Relaxed structures: NiSi

Films of NiSi with (001) faces were cut to different thicknesses. Each has the bulk's composition, and bare surfaces. The in-plane lattice was held at the bulk's, and all atoms relaxed.

The (001) surface of NiSi (Pnma), 5.6 Å film, relaxed in PBE (VASP):
8
Lattice="5.1433 0 0 0 3.3914 0 0 0 17.6447" pbc="T T F"
Si 4.214 2.544 6.819
Ni 2.731 0.848 7.2
Ni 0.085 0.848 7.84
Si 1.622 2.544 8.23
Si 3.521 0.848 9.414
Ni 5.058 2.544 9.805
Ni 2.412 2.544 10.445
Si 0.929 0.848 10.825

The (001) surface of NiSi (Pnma), 8.4 Å film, relaxed in PBE (VASP):
12
Lattice="5.1433 0 0 0 3.3914 0 0 0 20.4457" pbc="T T F"
Si 4.159 2.544 6.754
Ni 2.673 0.848 7.16
Ni 0.059 0.848 7.789
Si 1.631 2.544 8.296
Si 3.508 0.848 9.33
Ni 5.095 2.544 9.88
Ni 2.524 2.544 10.566
Si 0.937 0.848 11.116
Si 4.203 2.544 12.149
Ni 2.63 0.848 12.657
Ni 0.101 0.848 13.285
Si 1.588 2.544 13.692
